Relaxed structures: Ti3Sn

The amount of Sc in Ti3Sn was varied, by putting it in place of one Ti atom in cells of 32, 16 and 8 atoms. In each cell the atoms and the lattice relaxed.

Sc substituting for Ti in Ti3Sn (Pm-3m), 4.17% Sc, relaxed in r2SCAN (our DFT code):
{"group": "P4/mmm", "cell": {"a": 8.317, "c": 8.373}, "sites": [["Sc", "1a", 0, 0, 0], ["Sn", "4j", 0.2523, 0.2523, 0], ["Sn", "4k", 0.2508, 0.2508, 0.5], ["Ti", "1b", 0, 0, 0.5], ["Ti", "1c", 0.5, 0.5, 0], ["Ti", "1d", 0.5, 0.5, 0.5], ["Ti", "2e", 0, 0.5, 0.5], ["Ti", "2f", 0, 0.5, 0], ["Ti", "8s", 0, 0.2552, 0.2553], ["Ti", "8t", 0.2509, 0.5, 0.2522]]}

Sc substituting for Ti in Ti3Sn (Pm-3m), 4.17% Sc, relaxed in PBEsol (our DFT code):
{"group": "P4/mmm", "cell": {"a": 8.208, "c": 8.337}, "sites": [["Sc", "1a", 0, 0, 0], ["Sn", "4j", 0.2525, 0.2525, 0], ["Sn", "4k", 0.2505, 0.2505, 0.5], ["Ti", "1b", 0, 0, 0.5], ["Ti", "1c", 0.5, 0.5, 0], ["Ti", "1d", 0.5, 0.5, 0.5], ["Ti", "2e", 0, 0.5, 0.5], ["Ti", "2f", 0, 0.5, 0], ["Ti", "8s", 0, 0.2549, 0.2564], ["Ti", "8t", 0.251, 0.5, 0.2542]]}

Sc substituting for Ti in Ti3Sn (Pm-3m), 4.17% Sc, relaxed in r2SCAN+D3(BJ)-ATM (our DFT code):
{"group": "P4/mmm", "cell": {"a": 8.288, "c": 8.319}, "sites": [["Sc", "1a", 0, 0, 0], ["Sn", "4j", 0.2522, 0.2522, 0], ["Sn", "4k", 0.2506, 0.2506, 0.5], ["Ti", "1b", 0, 0, 0.5], ["Ti", "1c", 0.5, 0.5, 0], ["Ti", "1d", 0.5, 0.5, 0.5], ["Ti", "2e", 0, 0.5, 0.5], ["Ti", "2f", 0, 0.5, 0], ["Ti", "8s", 0, 0.2552, 0.2548], ["Ti", "8t", 0.2511, 0.5, 0.2523]]}

Sc substituting for Ti in Ti3Sn (Pm-3m), 4.17% Sc, relaxed in HSE06 (our DFT code):
{"group": "P4/mmm", "cell": {"a": 8.3, "c": 8.364}, "sites": [["Sc", "1a", 0, 0, 0], ["Sn", "4j", 0.2526, 0.2526, 0], ["Sn", "4k", 0.2506, 0.2506, 0.5], ["Ti", "1b", 0, 0, 0.5], ["Ti", "1c", 0.5, 0.5, 0], ["Ti", "1d", 0.5, 0.5, 0.5], ["Ti", "2e", 0, 0.5, 0.5], ["Ti", "2f", 0, 0.5, 0], ["Ti", "8s", 0, 0.2562, 0.2544], ["Ti", "8t", 0.2504, 0.5, 0.2519]]}

Sc substituting for Ti in Ti3Sn (Pm-3m), 8.33% Sc, relaxed in r2SCAN (our DFT code):
{"group": "I4/mmm", "cell": {"a": 8.342, "c": 8.405}, "sites": [["Sc", "2b", 0, 0, 0.5], ["Sn", "8h", 0.2486, 0.2486, 0], ["Ti", "2a", 0, 0, 0], ["Ti", "4c", 0, 0.5, 0], ["Ti", "16n", 0, 0.2544, 0.2468]]}

Sc substituting for Ti in Ti3Sn (Pm-3m), 8.33% Sc, relaxed in PBEsol (our DFT code):
{"group": "I4/mmm", "cell": {"a": 8.253, "c": 8.321}, "sites": [["Sc", "2b", 0, 0, 0.5], ["Sn", "8h", 0.2487, 0.2487, 0], ["Ti", "2a", 0, 0, 0], ["Ti", "4c", 0, 0.5, 0], ["Ti", "16n", 0, 0.2541, 0.2468]]}

Sc substituting for Ti in Ti3Sn (Pm-3m), 8.33% Sc, relaxed in r2SCAN+D3(BJ)-ATM (our DFT code):
{"group": "I4/mmm", "cell": {"a": 8.308, "c": 8.361}, "sites": [["Sc", "2b", 0, 0, 0.5], ["Sn", "8h", 0.2487, 0.2487, 0], ["Ti", "2a", 0, 0, 0], ["Ti", "4c", 0, 0.5, 0], ["Ti", "16n", 0, 0.2544, 0.2468]]}

Sc substituting for Ti in Ti3Sn (Pm-3m), 8.33% Sc, relaxed in HSE06 (our DFT code):
{"group": "I4/mmm", "cell": {"a": 8.32, "c": 8.418}, "sites": [["Sc", "2b", 0, 0, 0.5], ["Sn", "8h", 0.2482, 0.2482, 0], ["Ti", "2a", 0, 0, 0], ["Ti", "4c", 0, 0.5, 0], ["Ti", "16n", 0, 0.2559, 0.2469]]}

Sc substituting for Ti in Ti3Sn (Pm-3m), 16.7% Sc, relaxed in r2SCAN (our DFT code):
{"group": "I4/mmm", "cell": {"a": 5.94, "c": 8.443}, "sites": [["Sc", "2b", 0, 0, 0.5], ["Sn", "4c", 0, 0.5, 0], ["Ti", "2a", 0, 0, 0], ["Ti", "8f", 0.25, 0.25, 0.25]]}

Sc substituting for Ti in Ti3Sn (Pm-3m), 16.7% Sc, relaxed in PBEsol (our DFT code):
{"group": "I4/mmm", "cell": {"a": 5.873, "c": 8.36}, "sites": [["Sc", "2b", 0, 0, 0.5], ["Sn", "4c", 0, 0.5, 0], ["Ti", "2a", 0, 0, 0], ["Ti", "8f", 0.25, 0.25, 0.25]]}

Sc substituting for Ti in Ti3Sn (Pm-3m), 16.7% Sc, relaxed in r2SCAN+D3(BJ)-ATM (our DFT code):
{"group": "I4/mmm", "cell": {"a": 5.914, "c": 8.401}, "sites": [["Sc", "2b", 0, 0, 0.5], ["Sn", "4c", 0, 0.5, 0], ["Ti", "2a", 0, 0, 0], ["Ti", "8f", 0.25, 0.25, 0.25]]}

Sc substituting for Ti in Ti3Sn (Pm-3m), 16.7% Sc, relaxed in HSE06 (our DFT code):
{"group": "I4/mmm", "cell": {"a": 5.929, "c": 8.453}, "sites": [["Sc", "2b", 0, 0, 0.5], ["Sn", "4c", 0, 0.5, 0], ["Ti", "2a", 0, 0, 0], ["Ti", "8f", 0.25, 0.25, 0.25]]}

Sc substituting for Ti in Ti3Sn (Pm-3m), 16.7% Sc, relaxed in LDA (CP2K):
{"group": "I4/mmm", "cell": {"a": 5.803, "c": 8.288}, "sites": [["Sc", "2b", 0, 0, 0.5], ["Sn", "4c", 0, 0.5, 0], ["Ti", "2a", 0, 0, 0], ["Ti", "8f", 0.25, 0.25, 0.25]]}
